Relaxed structures: YCoGe2

Films of YCoGe2 with (100) faces were cut to different thicknesses. Each has the bulk's composition, and bare surfaces. The in-plane lattice was held at the bulk's, and all atoms relaxed.

YCoGe2 (Cmcm), relaxed in r2SCAN:
{"group": "Cmcm", "cell": {"a": 4.138, "b": 16.453, "c": 4.116}, "sites": [["Co", "4c", 0, 0.3187, 0.75], ["Ge", "4c", 0, 0.2504, 0.25], ["Ge", "4c", 0, 0.4548, 0.75], ["Y", "4c", 0, 0.1099, 0.75]]}

YCoGe2 (Cmcm), relaxed in r2SCAN+rVV10:
{"group": "Cmcm", "cell": {"a": 4.12, "b": 16.414, "c": 4.103}, "sites": [["Co", "4c", 0, 0.3189, 0.75], ["Ge", "4c", 0, 0.2504, 0.25], ["Ge", "4c", 0, 0.4549, 0.75], ["Y", "4c", 0, 0.1098, 0.75]]}

The (100) surface of YCoGe2 (Cmcm), 4.1 Å film, relaxed in r2SCAN:
16
Lattice="16.4529 0 0 0 4.116 0 0 0 15.0459" pbc="T T F"
Ge 3.7 1.029 6.018
Ge 12.753 3.087 6.018
Y 10.541 1.029 6.315
Y 5.912 3.087 6.315
Co 13.252 1.029 7.076
Co 3.201 3.087 7.076
Ge 15.685 1.029 7.155
Ge 0.768 3.087 7.155
Ge 7.458 1.029 7.891
Ge 8.994 3.087 7.891
Co 5.026 1.029 7.969
Co 11.427 3.087 7.969
Y 2.314 1.029 8.731
Y 14.139 3.087 8.731
Ge 11.926 1.029 9.028
Ge 4.527 3.087 9.028

The (100) surface of YCoGe2 (Cmcm), 4.1 Å film, relaxed in PBEsol:
16
Lattice="16.3868 0 0 0 4.0958 0 0 0 15.0459" pbc="T T F"
Ge 3.68 1.024 6.014
Ge 12.706 3.072 6.014
Y 10.509 1.024 6.317
Y 5.878 3.072 6.317
Co 13.199 1.024 7.077
Co 3.188 3.072 7.077
Ge 15.609 1.024 7.156
Ge 0.778 3.072 7.156
Ge 7.415 1.024 7.889
Ge 8.971 3.072 7.889
Co 5.006 1.024 7.969
Co 11.381 3.072 7.969
Y 2.315 1.024 8.729
Y 14.071 3.072 8.729
Ge 11.874 1.024 9.032
Ge 4.513 3.072 9.032

The (100) surface of YCoGe2 (Cmcm), 4.1 Å film, relaxed in r2SCAN+rVV10:
16
Lattice="16.4135 0 0 0 4.1025 0 0 0 15.0459" pbc="T T F"
Ge 3.687 1.026 6.019
Ge 12.726 3.077 6.019
Y 10.512 1.026 6.31
Y 5.901 3.077 6.31
Co 13.22 1.026 7.078
Co 3.193 3.077 7.078
Ge 15.645 1.026 7.15
Ge 0.768 3.077 7.15
Ge 7.439 1.026 7.896
Ge 8.975 3.077 7.896
Co 5.014 1.026 7.967
Co 11.4 3.077 7.967
Y 2.305 1.026 8.736
Y 14.108 3.077 8.736
Ge 11.894 1.026 9.026
Ge 4.52 3.077 9.026

The (100) surface of YCoGe2 (Cmcm), 6.1 Å film, relaxed in r2SCAN:
24
Lattice="16.4529 0 0 0 4.116 0 0 0 17.0918" pbc="T T F"
Ge 4.056 1.029 6.303
Ge 12.397 3.087 6.303
Ge 15.722 1.029 6.417
Ge 0.731 3.087 6.417
Co 13.446 1.029 6.498
Co 3.007 3.087 6.498
Y 10.222 1.029 6.713
Y 6.231 3.087 6.713
Y 1.779 1.029 8.546
Co 5.241 1.029 8.546
Ge 7.514 1.029 8.546
Ge 12.441 1.029 8.546
Ge 4.012 3.087 8.546
Ge 8.939 3.087 8.546
Co 11.211 3.087 8.546
Y 14.674 3.087 8.546
Y 10.222 1.029 10.379
Y 6.231 3.087 10.379
Co 13.446 1.029 10.594
Co 3.007 3.087 10.594
Ge 15.722 1.029 10.675
Ge 0.731 3.087 10.675
Ge 4.056 1.029 10.789
Ge 12.397 3.087 10.789

The (100) surface of YCoGe2 (Cmcm), 6.1 Å film, relaxed in PBEsol:
24
Lattice="16.3868 0 0 0 4.0958 0 0 0 17.0918" pbc="T T F"
Ge 4.063 1.024 6.32
Ge 12.324 3.072 6.32
Co 13.385 1.024 6.504
Ge 15.652 1.024 6.495
Ge 0.734 3.072 6.495
Co 3.002 3.072 6.504
Y 10.165 1.024 6.728
Y 6.222 3.072 6.728
Y 1.793 1.024 8.546
Co 5.221 1.024 8.546
Ge 7.487 1.024 8.546
Ge 12.377 1.024 8.546
Ge 4.01 3.072 8.546
Ge 8.9 3.072 8.546
Co 11.166 3.072 8.546
Y 14.594 3.072 8.546
Y 10.165 1.024 10.363
Y 6.222 3.072 10.363
Co 13.385 1.024 10.588
Ge 15.652 1.024 10.596
Ge 0.734 3.072 10.596
Co 3.002 3.072 10.588
Ge 4.063 1.024 10.772
Ge 12.324 3.072 10.772

The (100) surface of YCoGe2 (Cmcm), 6.1 Å film, relaxed in r2SCAN+rVV10:
24
Lattice="16.4135 0 0 0 4.1025 0 0 0 17.0918" pbc="T T F"
Ge 4.051 1.026 6.307
Ge 12.362 3.077 6.307
Ge 15.685 1.026 6.427
Ge 0.729 3.077 6.427
Co 13.413 1.026 6.501
Co 3 3.077 6.501
Y 10.188 1.026 6.71
Y 6.225 3.077 6.71
Y 1.778 1.026 8.546
Co 5.228 1.026 8.546
Ge 7.495 1.026 8.546
Ge 12.407 1.026 8.546
Ge 4.007 3.077 8.546
Ge 8.918 3.077 8.546
Co 11.186 3.077 8.546
Y 14.635 3.077 8.546
Y 10.188 1.026 10.382
Y 6.225 3.077 10.382
Co 13.413 1.026 10.591
Co 3 3.077 10.591
Ge 15.685 1.026 10.665
Ge 0.729 3.077 10.665
Ge 4.051 1.026 10.785
Ge 12.362 3.077 10.785

The (100) surface of YCoGe2 (Cmcm), 8.2 Å film, relaxed in r2SCAN:
32
Lattice="16.4529 0 0 0 4.116 0 0 0 19.1377" pbc="T T F"
Ge 3.871 1.029 6.106
Ge 12.582 3.087 6.106
Ge 15.697 1.029 6.542
Ge 0.755 3.087 6.542
Y 10.432 1.029 6.581
Y 6.021 3.087 6.581
Co 13.432 1.029 6.694
Co 3.021 3.087 6.694
Co 5.192 1.029 8.294
Ge 7.483 1.029 8.306
Ge 8.97 3.087 8.306
Co 11.261 3.087 8.294
Y 1.749 1.029 8.634
Y 14.704 3.087 8.634
Ge 12.419 1.029 8.709
Ge 4.034 3.087 8.709
Ge 4.193 1.029 10.429
Ge 12.26 3.087 10.429
Y 9.976 1.029 10.504
Y 6.477 3.087 10.504
Co 13.419 1.029 10.844
Ge 15.709 1.029 10.832
Ge 0.744 3.087 10.832
Co 3.034 3.087 10.844
Co 5.205 1.029 12.444
Co 11.248 3.087 12.444
Y 2.206 1.029 12.557
Ge 7.471 1.029 12.596
Ge 8.982 3.087 12.596
Y 14.247 3.087 12.557
Ge 12.097 1.029 13.032
Ge 4.356 3.087 13.032

The (100) surface of YCoGe2 (Cmcm), 8.2 Å film, relaxed in PBEsol:
32
Lattice="16.3868 0 0 0 4.0958 0 0 0 19.1377" pbc="T T F"
Ge 3.848 1.024 6.104
Ge 12.539 3.072 6.104
Y 10.396 1.024 6.597
Ge 15.626 1.024 6.598
Ge 0.761 3.072 6.598
Y 5.991 3.072 6.597
Co 13.364 1.024 6.719
Co 3.023 3.072 6.719
Co 5.152 1.024 8.27
Ge 7.446 1.024 8.319
Ge 8.941 3.072 8.319
Co 11.235 3.072 8.27
Y 1.738 1.024 8.656
Ge 12.371 1.024 8.726
Ge 4.016 3.072 8.726
Y 14.648 3.072 8.656
Ge 4.177 1.024 10.411
Ge 12.209 3.072 10.411
Y 9.932 1.024 10.481
Y 6.455 3.072 10.481
Ge 15.639 1.024 10.819
Ge 0.748 3.072 10.819
Co 13.346 1.024 10.868
Co 3.041 3.072 10.868
Co 5.17 1.024 12.419
Co 11.216 3.072 12.419
Y 2.202 1.024 12.541
Ge 7.432 1.024 12.54
Ge 8.954 3.072 12.54
Y 14.184 3.072 12.541
Ge 12.041 1.024 13.034
Ge 4.346 3.072 13.034

The (100) surface of YCoGe2 (Cmcm), 8.2 Å film, relaxed in r2SCAN+rVV10:
32
Lattice="16.4135 0 0 0 4.1025 0 0 0 19.1377" pbc="T T F"
Ge 3.856 1.026 6.1
Ge 12.557 3.077 6.1
Y 10.402 1.026 6.571
Ge 15.658 1.026 6.557
Ge 0.756 3.077 6.557
Y 6.011 3.077 6.571
Co 13.393 1.026 6.71
Co 3.021 3.077 6.71
Co 5.17 1.026 8.279
Ge 7.461 1.026 8.311
Ge 8.953 3.077 8.311
Co 11.244 3.077 8.279
Y 1.739 1.026 8.643
Y 14.675 3.077 8.643
Ge 12.387 1.026 8.719
Ge 4.026 3.077 8.719
Ge 4.181 1.026 10.419
Ge 12.233 3.077 10.419
Y 9.945 1.026 10.495
Y 6.468 3.077 10.495
Ge 15.667 1.026 10.827
Ge 0.746 3.077 10.827
Co 13.377 1.026 10.858
Co 3.037 3.077 10.858
Co 5.186 1.026 12.428
Co 11.227 3.077 12.428
Y 2.195 1.026 12.567
Ge 7.451 1.026 12.581
Ge 8.963 3.077 12.581
Y 14.218 3.077 12.567
Ge 12.063 1.026 13.038
Ge 4.351 3.077 13.038

The (100) surface of YCoGe2 (Cmcm), 10.2 Å film, relaxed in r2SCAN:
40
Lattice="16.4529 0 0 0 4.116 0 0 0 21.1836" pbc="T T F"
Ge 4.052 1.029 6.251
Ge 12.4 3.087 6.251
Ge 15.716 1.029 6.419
Ge 0.737 3.087 6.419
Co 13.433 1.029 6.452
Co 3.02 3.087 6.452
Y 10.221 1.029 6.699
Y 6.232 3.087 6.699
Y 1.803 1.029 8.518
Co 5.224 1.029 8.457
Ge 7.487 1.029 8.527
Ge 12.418 1.029 8.542
Ge 4.035 3.087 8.542
Ge 8.966 3.087 8.527
Co 11.229 3.087 8.457
Y 14.65 3.087 8.518
Ge 4.124 1.029 10.592
Y 10.035 1.029 10.592
Co 13.495 1.029 10.592
Ge 15.732 1.029 10.592
Ge 0.721 3.087 10.592
Co 2.958 3.087 10.592
Y 6.418 3.087 10.592
Ge 12.329 3.087 10.592
Ge 12.418 1.029 12.641
Ge 4.035 3.087 12.641
Y 1.803 1.029 12.666
Co 5.224 1.029 12.727
Ge 7.487 1.029 12.656
Ge 8.966 3.087 12.656
Co 11.229 3.087 12.727
Y 14.65 3.087 12.666
Y 10.221 1.029 14.484
Y 6.232 3.087 14.484
Co 13.433 1.029 14.732
Co 3.02 3.087 14.732
Ge 15.716 1.029 14.765
Ge 0.737 3.087 14.765
Ge 4.052 1.029 14.932
Ge 12.4 3.087 14.932

The (100) surface of YCoGe2 (Cmcm), 10.2 Å film, relaxed in PBEsol:
40
Lattice="16.3868 0 0 0 4.0958 0 0 0 21.1836" pbc="T T F"
Ge 4.053 1.024 6.288
Ge 12.333 3.072 6.288
Co 13.373 1.024 6.474
Ge 15.644 1.024 6.501
Ge 0.742 3.072 6.501
Co 3.014 3.072 6.474
Y 10.161 1.024 6.749
Y 6.225 3.072 6.749
Y 1.805 1.024 8.547
Co 5.207 1.024 8.472
Co 11.18 3.072 8.472
Y 14.582 3.072 8.547
Ge 7.466 1.024 8.564
Ge 12.363 1.024 8.557
Ge 4.024 3.072 8.557
Ge 8.921 3.072 8.564
Ge 4.118 1.024 10.592
Y 9.992 1.024 10.592
Co 13.442 1.024 10.592
Ge 15.669 1.024 10.592
Ge 0.717 3.072 10.592
Co 2.945 3.072 10.592
Y 6.395 3.072 10.592
Ge 12.269 3.072 10.592
Y 1.805 1.024 12.636
Ge 7.466 1.024 12.62
Ge 12.363 1.024 12.627
Ge 4.024 3.072 12.627
Ge 8.921 3.072 12.62
Y 14.582 3.072 12.636
Co 5.207 1.024 12.712
Co 11.18 3.072 12.712
Y 10.161 1.024 14.435
Y 6.225 3.072 14.435
Co 13.373 1.024 14.71
Ge 15.644 1.024 14.683
Ge 0.742 3.072 14.683
Co 3.014 3.072 14.71
Ge 4.053 1.024 14.896
Ge 12.333 3.072 14.896

The (100) surface of YCoGe2 (Cmcm), 10.2 Å film, relaxed in r2SCAN+rVV10:
40
Lattice="16.4135 0 0 0 4.1025 0 0 0 21.1836" pbc="T T F"
Ge 4.048 1.026 6.264
Ge 12.366 3.077 6.264
Ge 15.679 1.026 6.437
Ge 0.735 3.077 6.437
Co 13.401 1.026 6.46
Co 3.013 3.077 6.46
Y 10.184 1.026 6.705
Y 6.229 3.077 6.705
Y 1.799 1.026 8.527
Co 5.212 1.026 8.463
Ge 7.47 1.026 8.541
Ge 12.386 1.026 8.546
Ge 4.028 3.077 8.546
Ge 8.943 3.077 8.541
Co 11.201 3.077 8.463
Y 14.614 3.077 8.527
Ge 4.117 1.026 10.592
Y 10.01 1.026 10.592
Co 13.463 1.026 10.592
Ge 15.695 1.026 10.592
Ge 0.719 3.077 10.592
Co 2.951 3.077 10.592
Y 6.403 3.077 10.592
Ge 12.297 3.077 10.592
Ge 7.47 1.026 12.643
Ge 12.386 1.026 12.637
Ge 4.028 3.077 12.637
Ge 8.943 3.077 12.643
Y 1.799 1.026 12.656
Co 5.212 1.026 12.721
Co 11.201 3.077 12.721
Y 14.614 3.077 12.656
Y 10.184 1.026 14.479
Y 6.229 3.077 14.479
Co 13.401 1.026 14.724
Ge 15.679 1.026 14.747
Ge 0.735 3.077 14.747
Co 3.013 3.077 14.724
Ge 4.048 1.026 14.919
Ge 12.366 3.077 14.919
